Crystal record: LiSr2Mn3O6 (Fmmm)

The starting structure is that of LiBa2Cu3O6 (Fmmm), with Cu replaced by Mn, and Ba replaced by Sr.

Method
VASP relaxed the atoms and the lattice in PBE+U, with PBE PAW potentials (Li_sv, O, Mn_pv, Sr_sv), a 520 eV cutoff, Gaussian smearing of 0.05 eV, U = 3.9 eV on Mn d and 4×4×4 k-points along the computed cell's own vectors. r2SCAN was run once at that geometry, with no U, from the same starting spins. The spins are collinear and spin–orbit coupling is left out, so no moment has an orbital part. An atom's moment is the part within a sphere round it, so the atoms' moments needn't add up to the cell's. In a test, such moments on V to Ni lay typically 0.2 to 0.4 μB from measured ordered moments. In a test, a search of spin orders like the one below ended with antiparallel spins for three in four known antiferromagnets, and with parallel ones for seven in eight ferromagnets.

Computing times, on virtual CPUs of a shared Intel Xeon server
Method | k-points | Work | Runs | Total CPU time
PBE+U (VASP) | 4×4×4 | 1 cell of 24 atoms, relaxed | 7 | 7.7 h
r2SCAN (VASP) | 4×4×4 | 1 cell of 24 atoms, fixed geometry | 1 | 2.1 h
A total includes any relaxation, mostly from another method's geometry, and further runs for band edges, spin states, other properties or references, whose cells and meshes can differ.

The PBE+U formation energy is against the pure elements, each relaxed by the same method but with no U on Mn. It includes the fitted corrections of Wang et al. (2021) that the Materials Project uses: −0.687 eV for each O and −1.668 eV for each Mn. In a test on known compounds, such values lay typically 0.05 eV per atom from measured enthalpies, and over 0.18 in one case of ten. It doesn't show whether the crystal is stable against other compounds.

Structure
The crystal is orthorhombic, Fmmm (No. 69), with a = 8.219 Å, b = 11.179 Å, c = 14.055 Å. These and the sites are of the conventional cell, and the computed one has 24 atoms.

Element | Site | Position | Spin moment in PBE+U (μB) | Spin moment in r2SCAN (μB)
Li | 8i | 0, 0, 0.3335 | 0.00 | 0.00
O | 32p | 0.3098, 0.1157, 0.1009 | 0.00 | 0.04
O | 16m | 0, 0.1173, 0.1907 | 0.00 | 0.04
Mn | 16n | 0.1612, 0, 0.1550 | 3.36 | 3.21
Mn | 8g | 0.3287, 0, 0 | 3.32 | 3.18
Sr | 8f | 1/4, 1/4, 1/4 | −0.01 | 0.00
Sr | 8h | 0, 0.2347, 0 | −0.02 | −0.01

Results
Net spin moment of the 24-atom cell: PBE+U gives 20.00 μB, r2SCAN gives 20.00 μB
Formation energy: PBE+U gives −2.219 eV/atom
Volume: PBE+U gives 13.45 Å³ per atom

In PBE+U the state given has parallel spins, and a gap at the computed k-points. Its spins started with sizes of 5 μB on Mn. The crystal was first relaxed from a start with parallel spins, and two other patterns of signs were then tried at that geometry. The first state is the one given. The nearest other had antiparallel spins that don't cancel, with a net moment of 14.00 μB for this cell, and lay 35 meV per atom of Mn above it. An order that wasn't tried may lie lower. The relaxation kept the symmetry of the atoms and their starting spins. Any distortions of under 0.02 Å were then averaged out.